Tetragonal Nb2VC2 from first principles

Nb2VC2 was modelled from Nb3B2 (P4/mbm) by replacing B by C, then replacing 33.3% of the Nb by V in an ordered pattern.

How was it computed?
Structure relaxed by r2SCAN in our DFT code. Relaxed separately: the hybrid HSE06 (our DFT code) and PBEsol (our DFT code).

Computing times, on virtual CPUs of a shared AMD EPYC server
Method | k-points | One run
r2SCAN (our DFT code) | 5×5×9 | 19 s on 1 CPU
r2SCAN (VASP) | 5×5×9 | not given
PBEsol (our DFT code) | 5×5×9 | 14 s on 1 CPU
r2SCAN-L (VASP) | 5×5×9 | not given
LAK (VASP) | 5×5×9 | not given
HSE06 (our DFT code) | 5×5×9 | 37 s on 4 CPUs
One run is the wall time to compute the 10-atom cell from scratch, at fixed geometry with those k-points, plus any analysis of its bands, orbitals and charges, which differs between methods.

The formation energy's elemental references include diamond-cubic C. HSE06 tends to make a metal's bands too wide and its moments too large, so a GGA is often nearer to measurement. The density of states is a broadened average over interpolated bands, and can be 20% or more from the value at the Fermi level itself.

What does the calculation predict?
Property | Method and value
Formation energy (eV/atom) | r2SCAN gives −0.416, HSE06 gives −0.446, PBEsol gives −0.396
Volume per atom (Å³) | r2SCAN gives 11.15, HSE06 gives 10.93, PBEsol gives 10.90
Bulk modulus (GPa) | r2SCAN gives 282, HSE06 gives 302, PBEsol gives 293
Density of states within 0.4 eV of E_F (states/eV per atom) | r2SCAN gives 0.45, HSE06 gives 0.36, PBEsol gives 0.46
Shear modulus (GPa) | r2SCAN gives 158, HSE06 gives 160, PBEsol gives 171

It has no band gap in r2SCAN, and the states at the Fermi level are mainly V d and Nb d. It has none in HSE06 either.

What is known of its stability?
At 0 K, PBEsol finds no imaginary vibration at the zone centre. Its r2SCAN energy of mixing from Nb3C2 and V3C2 in the P4/mbm structure is −66 meV/atom.

Where are the atoms?
The crystal is tetragonal (P4/mbm). Its primitive cell in extended XYZ format, in Å:
10
Lattice="5.9592 0 0 0 5.9592 0 0 0 3.1387" pbc="T T T"
C 2.066 5.046 0
C 3.893 0.913 0
C 0.913 2.066 0
C 5.046 3.893 0
V 0 0 0
V 2.98 2.98 0
Nb 0.958 3.938 1.569
Nb 5.001 2.022 1.569
Nb 2.022 0.958 1.569
Nb 3.938 5.001 1.569